Relaxed structures: MgGeTe3

Biaxial strain was applied to MgGeTe3 in the (001) plane. Positive strain is tensile. Indices refer to the conventional cell of the ordered crystal (Pm). The atoms and the rest of the lattice relaxed, so that the only stress is the imposed one.

MgGeTe3 (Pm), -2.4% biaxial strain in the (001) plane, relaxed in rev-vdW-DF2 (VASP):
{"group": "Pm", "cell": {"a": 9.763, "b": 4.223, "c": 14.171, "beta": 90.95}, "sites": [["Ge", "1a", 0.4832, 0, 0.3577], ["Ge", "1b", 0.331, 0.5, 0.9764], ["Ge", "1b", 0.5327, 0.5, 0.6438], ["Ge", "1b", 0.9732, 0.5, 0.1429], ["Mg", "1a", 0.0273, 0, 0.8802], ["Mg", "1a", 0.6482, 0, 0.0081], ["Mg", "1a", 0.8563, 0, 0.5053], ["Mg", "1b", 0.1492, 0.5, 0.4863], ["Te", "1a", 0.0516, 0, 0.3581], ["Te", "1a", 0.1698, 0, 0.0584], ["Te", "1a", 0.3336, 0, 0.5235], ["Te", "1a", 0.4623, 0, 0.8558], ["Te", "1a", 0.6898, 0, 0.7331], ["Te", "1a", 0.8147, 0, 0.2345], ["Te", "1b", 0.1545, 0.5, 0.7755], ["Te", "1b", 0.3314, 0.5, 0.2644], ["Te", "1b", 0.5359, 0.5, 0.1244], ["Te", "1b", 0.6702, 0.5, 0.4723], ["Te", "1b", 0.8351, 0.5, 0.9691], ["Te", "1b", 0.9501, 0.5, 0.6302]]}

MgGeTe3 (Pm), -1.2% biaxial strain in the (001) plane, relaxed in rev-vdW-DF2 (VASP):
{"group": "Pm", "cell": {"a": 9.883, "b": 4.275, "c": 14.018, "beta": 90.82}, "sites": [["Ge", "1a", 0.4827, 0, 0.3585], ["Ge", "1b", 0.3302, 0.5, 0.9771], ["Ge", "1b", 0.5323, 0.5, 0.6424], ["Ge", "1b", 0.9724, 0.5, 0.1419], ["Mg", "1a", 0.031, 0, 0.881], ["Mg", "1a", 0.6509, 0, 0.0078], ["Mg", "1a", 0.8553, 0, 0.505], ["Mg", "1b", 0.1484, 0.5, 0.4874], ["Te", "1a", 0.0527, 0, 0.3585], ["Te", "1a", 0.1709, 0, 0.0602], ["Te", "1a", 0.3306, 0, 0.5243], ["Te", "1a", 0.4607, 0, 0.8572], ["Te", "1a", 0.6845, 0, 0.7322], ["Te", "1a", 0.8179, 0, 0.2342], ["Te", "1b", 0.1536, 0.5, 0.7752], ["Te", "1b", 0.335, 0.5, 0.2653], ["Te", "1b", 0.5364, 0.5, 0.1233], ["Te", "1b", 0.6723, 0.5, 0.4707], ["Te", "1b", 0.8347, 0.5, 0.9669], ["Te", "1b", 0.9475, 0.5, 0.6309]]}

MgGeTe3 (Pm), +1.2% biaxial strain in the (001) plane, relaxed in rev-vdW-DF2 (VASP):
{"group": "Pm", "cell": {"a": 10.124, "b": 4.379, "c": 13.731, "beta": 90.62}, "sites": [["Ge", "1a", 0.4817, 0, 0.3611], ["Ge", "1b", 0.3287, 0.5, 0.978], ["Ge", "1b", 0.5314, 0.5, 0.639], ["Ge", "1b", 0.9714, 0.5, 0.1399], ["Mg", "1a", 0.0371, 0, 0.8823], ["Mg", "1a", 0.6552, 0, 0.0073], ["Mg", "1a", 0.8543, 0, 0.5046], ["Mg", "1b", 0.1463, 0.5, 0.4893], ["Te", "1a", 0.0543, 0, 0.3594], ["Te", "1a", 0.1734, 0, 0.0632], ["Te", "1a", 0.3239, 0, 0.5259], ["Te", "1a", 0.4584, 0, 0.8599], ["Te", "1a", 0.6737, 0, 0.7298], ["Te", "1a", 0.8245, 0, 0.233], ["Te", "1b", 0.1516, 0.5, 0.7754], ["Te", "1b", 0.3428, 0.5, 0.2678], ["Te", "1b", 0.5369, 0.5, 0.121], ["Te", "1b", 0.6776, 0.5, 0.4679], ["Te", "1b", 0.8333, 0.5, 0.9631], ["Te", "1b", 0.9435, 0.5, 0.6323]]}

MgGeTe3 (Pm), +2.4% biaxial strain in the (001) plane, relaxed in rev-vdW-DF2 (VASP):
{"group": "Pm", "cell": {"a": 10.244, "b": 4.431, "c": 13.605, "beta": 90.57}, "sites": [["Ge", "1a", 0.4817, 0, 0.3629], ["Ge", "1b", 0.327, 0.5, 0.9779], ["Ge", "1b", 0.531, 0.5, 0.6365], ["Ge", "1b", 0.9707, 0.5, 0.1391], ["Mg", "1a", 0.0395, 0, 0.8829], ["Mg", "1a", 0.6573, 0, 0.0076], ["Mg", "1a", 0.8546, 0, 0.5047], ["Mg", "1b", 0.1449, 0.5, 0.4899], ["Te", "1a", 0.0548, 0, 0.3598], ["Te", "1a", 0.175, 0, 0.0644], ["Te", "1a", 0.3202, 0, 0.5264], ["Te", "1a", 0.4584, 0, 0.8616], ["Te", "1a", 0.6681, 0, 0.728], ["Te", "1a", 0.8276, 0, 0.232], ["Te", "1b", 0.1504, 0.5, 0.7762], ["Te", "1b", 0.3472, 0.5, 0.2695], ["Te", "1b", 0.536, 0.5, 0.1194], ["Te", "1b", 0.681, 0.5, 0.4666], ["Te", "1b", 0.8323, 0.5, 0.9616], ["Te", "1b", 0.9422, 0.5, 0.633]]}

MgGeTe3 (Pm), +2.4% biaxial strain in the (001) plane, other dimensions held, relaxed in rev-vdW-DF2 (VASP):
{"group": "Pm", "cell": {"a": 10.244, "b": 4.431, "c": 13.876, "beta": 90.73}, "sites": [["Ge", "1a", 0.4929, 0, 0.3624], ["Ge", "1b", 0.3152, 0.5, 0.9747], ["Ge", "1b", 0.5153, 0.5, 0.6327], ["Ge", "1b", 0.9676, 0.5, 0.1389], ["Mg", "1a", 0.0465, 0, 0.8834], ["Mg", "1a", 0.676, 0, 0.0184], ["Mg", "1a", 0.8587, 0, 0.511], ["Mg", "1b", 0.1371, 0.5, 0.4831], ["Te", "1a", 0.0461, 0, 0.3576], ["Te", "1a", 0.1724, 0, 0.0657], ["Te", "1a", 0.3146, 0, 0.5139], ["Te", "1a", 0.4748, 0, 0.8771], ["Te", "1a", 0.6504, 0, 0.7238], ["Te", "1a", 0.8176, 0, 0.2291], ["Te", "1b", 0.1583, 0.5, 0.7769], ["Te", "1b", 0.3593, 0.5, 0.2702], ["Te", "1b", 0.5258, 0.5, 0.111], ["Te", "1b", 0.6816, 0.5, 0.475], ["Te", "1b", 0.8407, 0.5, 0.9605], ["Te", "1b", 0.949, 0.5, 0.6346]]}
